Relaxed structures: SrCaMgGa

In SrCaMgGa, every Mg atom was replaced by Al, Zn or Cd. Each began in the structure of SrCaMgGa, and the atoms and the lattice relaxed within its symmetry.

SrCaMgGa (F-43m), relaxed in LDA (GPAW):
{"group": "F-43m", "cell": {"a": 7.575}, "sites": [["Ca", "4b", 0, 0, 0.5], ["Ga", "4d", 0.25, 0.25, 0.75], ["Mg", "4c", 0.25, 0.25, 0.25], ["Sr", "4a", 0, 0, 0]]}

SrCaMgGa (F-43m), relaxed in r2SCAN (our DFT code):
{"group": "F-43m", "cell": {"a": 7.785}, "sites": [["Ca", "4b", 0, 0, 0.5], ["Ga", "4d", 0.25, 0.25, 0.75], ["Mg", "4c", 0.25, 0.25, 0.25], ["Sr", "4a", 0, 0, 0]]}

SrCaMgGa (F-43m), relaxed in OFR2 (VASP):
{"group": "F-43m", "cell": {"a": 7.69}, "sites": [["Ca", "4b", 0, 0, 0.5], ["Ga", "4d", 0.25, 0.25, 0.75], ["Mg", "4c", 0.25, 0.25, 0.25], ["Sr", "4a", 0, 0, 0]]}

SrCaMgGa (F-43m), relaxed in HSE06 (our DFT code):
{"group": "F-43m", "cell": {"a": 7.818}, "sites": [["Ca", "4b", 0, 0, 0.5], ["Ga", "4d", 0.25, 0.25, 0.75], ["Mg", "4c", 0.25, 0.25, 0.25], ["Sr", "4a", 0, 0, 0]]}

SrCaMgGa (F-43m), relaxed in HSEsol (our DFT code):
{"group": "F-43m", "cell": {"a": 7.727}, "sites": [["Ca", "4b", 0, 0, 0.5], ["Ga", "4d", 0.25, 0.25, 0.75], ["Mg", "4c", 0.25, 0.25, 0.25], ["Sr", "4a", 0, 0, 0]]}

SrCaAlGa (F-43m), unstable to distortion according to a learned potential, relaxed in LDA (GPAW):
{"group": "F-43m", "cell": {"a": 7.415}, "sites": [["Al", "4c", 0.25, 0.25, 0.25], ["Ca", "4b", 0, 0, 0.5], ["Ga", "4d", 0.25, 0.25, 0.75], ["Sr", "4a", 0, 0, 0]]}

SrCaAlGa (F-43m), unstable to distortion according to a learned potential, relaxed in r2SCAN (our DFT code):
{"group": "F-43m", "cell": {"a": 7.609}, "sites": [["Al", "4c", 0.25, 0.25, 0.25], ["Ca", "4b", 0, 0, 0.5], ["Ga", "4d", 0.25, 0.25, 0.75], ["Sr", "4a", 0, 0, 0]]}

SrCaAlGa (F-43m), unstable to distortion according to a learned potential, relaxed in OFR2 (VASP):
{"group": "F-43m", "cell": {"a": 7.529}, "sites": [["Al", "4c", 0.25, 0.25, 0.25], ["Ca", "4b", 0, 0, 0.5], ["Ga", "4d", 0.25, 0.25, 0.75], ["Sr", "4a", 0, 0, 0]]}

SrCaAlGa (F-43m), unstable to distortion according to a learned potential, relaxed in HSE06 (our DFT code):
{"group": "F-43m", "cell": {"a": 7.631}, "sites": [["Al", "4c", 0.25, 0.25, 0.25], ["Ca", "4b", 0, 0, 0.5], ["Ga", "4d", 0.25, 0.25, 0.75], ["Sr", "4a", 0, 0, 0]]}

SrCaAlGa (F-43m), unstable to distortion according to a learned potential, relaxed in HSEsol (our DFT code):
{"group": "F-43m", "cell": {"a": 7.542}, "sites": [["Al", "4c", 0.25, 0.25, 0.25], ["Ca", "4b", 0, 0, 0.5], ["Ga", "4d", 0.25, 0.25, 0.75], ["Sr", "4a", 0, 0, 0]]}

SrCaZnGa (F-43m), relaxed in LDA (GPAW):
{"group": "F-43m", "cell": {"a": 7.333}, "sites": [["Ca", "4b", 0, 0, 0.5], ["Ga", "4d", 0.25, 0.25, 0.75], ["Sr", "4a", 0, 0, 0], ["Zn", "4c", 0.25, 0.25, 0.25]]}

SrCaZnGa (F-43m), relaxed in r2SCAN (our DFT code):
{"group": "F-43m", "cell": {"a": 7.539}, "sites": [["Ca", "4b", 0, 0, 0.5], ["Ga", "4d", 0.25, 0.25, 0.75], ["Sr", "4a", 0, 0, 0], ["Zn", "4c", 0.25, 0.25, 0.25]]}

SrCaZnGa (F-43m), relaxed in OFR2 (VASP):
{"group": "F-43m", "cell": {"a": 7.444}, "sites": [["Ca", "4b", 0, 0, 0.5], ["Ga", "4d", 0.25, 0.25, 0.75], ["Sr", "4a", 0, 0, 0], ["Zn", "4c", 0.25, 0.25, 0.25]]}

SrCaZnGa (F-43m), relaxed in HSE06 (our DFT code):
{"group": "F-43m", "cell": {"a": 7.606}, "sites": [["Ca", "4b", 0, 0, 0.5], ["Ga", "4d", 0.25, 0.25, 0.75], ["Sr", "4a", 0, 0, 0], ["Zn", "4c", 0.25, 0.25, 0.25]]}

SrCaZnGa (F-43m), relaxed in HSEsol (our DFT code):
{"group": "F-43m", "cell": {"a": 7.5}, "sites": [["Ca", "4b", 0, 0, 0.5], ["Ga", "4d", 0.25, 0.25, 0.75], ["Sr", "4a", 0, 0, 0], ["Zn", "4c", 0.25, 0.25, 0.25]]}

SrCaCdGa (F-43m), relaxed in LDA (GPAW):
{"group": "F-43m", "cell": {"a": 7.481}, "sites": [["Ca", "4b", 0, 0, 0.5], ["Cd", "4c", 0.25, 0.25, 0.25], ["Ga", "4d", 0.25, 0.25, 0.75], ["Sr", "4a", 0, 0, 0]]}

SrCaCdGa (F-43m), relaxed in r2SCAN (our DFT code):
{"group": "F-43m", "cell": {"a": 7.694}, "sites": [["Ca", "4b", 0, 0, 0.5], ["Cd", "4c", 0.25, 0.25, 0.25], ["Ga", "4d", 0.25, 0.25, 0.75], ["Sr", "4a", 0, 0, 0]]}

SrCaCdGa (F-43m), relaxed in OFR2 (VASP):
{"group": "F-43m", "cell": {"a": 7.596}, "sites": [["Ca", "4b", 0, 0, 0.5], ["Cd", "4c", 0.25, 0.25, 0.25], ["Ga", "4d", 0.25, 0.25, 0.75], ["Sr", "4a", 0, 0, 0]]}

SrCaCdGa (F-43m), relaxed in HSE06 (our DFT code):
{"group": "F-43m", "cell": {"a": 7.753}, "sites": [["Ca", "4b", 0, 0, 0.5], ["Cd", "4c", 0.25, 0.25, 0.25], ["Ga", "4d", 0.25, 0.25, 0.75], ["Sr", "4a", 0, 0, 0]]}

SrCaCdGa (F-43m), relaxed in HSEsol (our DFT code):
{"group": "F-43m", "cell": {"a": 7.641}, "sites": [["Ca", "4b", 0, 0, 0.5], ["Cd", "4c", 0.25, 0.25, 0.25], ["Ga", "4d", 0.25, 0.25, 0.75], ["Sr", "4a", 0, 0, 0]]}

SrCaZnGa (F-43m), held on the lattice of SrCaMgGa, relaxed in PBEsol (our DFT code):
{"group": "F-43m", "cell": {"a": 7.689}, "sites": [["Ca", "4b", 0, 0, 0.5], ["Ga", "4d", 0.25, 0.25, 0.75], ["Sr", "4a", 0, 0, 0], ["Zn", "4c", 0.25, 0.25, 0.25]]}

SrCaZnGa (F-43m), held on the lattice of SrCaMgGa, relaxed in LDA (GPAW):
{"group": "F-43m", "cell": {"a": 7.576}, "sites": [["Ca", "4b", 0, 0, 0.5], ["Ga", "4d", 0.25, 0.25, 0.75], ["Sr", "4a", 0, 0, 0], ["Zn", "4c", 0.25, 0.25, 0.25]]}

SrCaZnGa (F-43m), held on the lattice of SrCaMgGa, relaxed in r2SCAN (our DFT code):
{"group": "F-43m", "cell": {"a": 7.785}, "sites": [["Ca", "4b", 0, 0, 0.5], ["Ga", "4d", 0.25, 0.25, 0.75], ["Sr", "4a", 0, 0, 0], ["Zn", "4c", 0.25, 0.25, 0.25]]}

SrCaZnGa (F-43m), held on the lattice of SrCaMgGa, relaxed in OFR2 (VASP):
{"group": "F-43m", "cell": {"a": 7.69}, "sites": [["Ca", "4b", 0, 0, 0.5], ["Ga", "4d", 0.25, 0.25, 0.75], ["Sr", "4a", 0, 0, 0], ["Zn", "4c", 0.25, 0.25, 0.25]]}

SrCaZnGa (F-43m), held on the lattice of SrCaMgGa, relaxed in HSE06 (our DFT code):
{"group": "F-43m", "cell": {"a": 7.819}, "sites": [["Ca", "4b", 0, 0, 0.5], ["Ga", "4d", 0.25, 0.25, 0.75], ["Sr", "4a", 0, 0, 0], ["Zn", "4c", 0.25, 0.25, 0.25]]}

SrCaZnGa (F-43m), held on the lattice of SrCaMgGa, relaxed in HSEsol (our DFT code):
{"group": "F-43m", "cell": {"a": 7.727}, "sites": [["Ca", "4b", 0, 0, 0.5], ["Ga", "4d", 0.25, 0.25, 0.75], ["Sr", "4a", 0, 0, 0], ["Zn", "4c", 0.25, 0.25, 0.25]]}
